Relaxed structures: HfO2

Biaxial strain was applied to HfO2 in the (001) plane. Positive strain is tensile. The atoms and the rest of the lattice relaxed, so that the only stress is the imposed one.

HfO2 (P21/c), -1.2% biaxial strain in the (001) plane, relaxed in r2SCAN (VASP):
{"group": "P2_1/c", "cell": {"a": 5.032, "b": 5.097, "c": 5.326, "beta": 99.08}, "sites": [["Hf", "4e", 0.2768, 0.0413, "5/24"], ["O", "4e", 0.0683, 0.1726, 0.8506], ["O", "4e", 0.4454, 0.7426, 0.977]]}

HfO2 (P21/c), +1.2% biaxial strain in the (001) plane, relaxed in r2SCAN (VASP):
{"group": "P2_1/c", "cell": {"a": 5.154, "b": 5.221, "c": 5.22, "beta": 99.93}, "sites": [["Hf", "4e", 0.2755, 0.0422, 0.2074], ["O", "4e", 0.0708, 0.1619, 0.8389], ["O", "4e", 0.4504, 0.7422, 0.9799]]}

HfO2 (P21/c), +2.4% biaxial strain in the (001) plane, relaxed in r2SCAN (VASP):
{"group": "P2_1/c", "cell": {"a": 5.215, "b": 5.283, "c": 5.177, "beta": 100.41}, "sites": [["Hf", "4e", 0.2748, 0.0429, 0.2071], ["O", "4e", 0.0706, 0.159, 0.8354], ["O", "4e", 0.4532, 0.7421, 0.9803]]}

HfO2 (P21/c), +2.4% biaxial strain in the (001) plane, other dimensions held, relaxed in r2SCAN (VASP):
{"group": "P2_1/c", "cell": {"a": 5.215, "b": 5.283, "c": 5.273, "beta": 99.71}, "sites": [["Hf", "4e", 0.2742, 0.0439, 0.208], ["O", "4e", 0.0676, 0.1682, 0.8461], ["O", "4e", 0.4544, 0.7423, 0.9755]]}
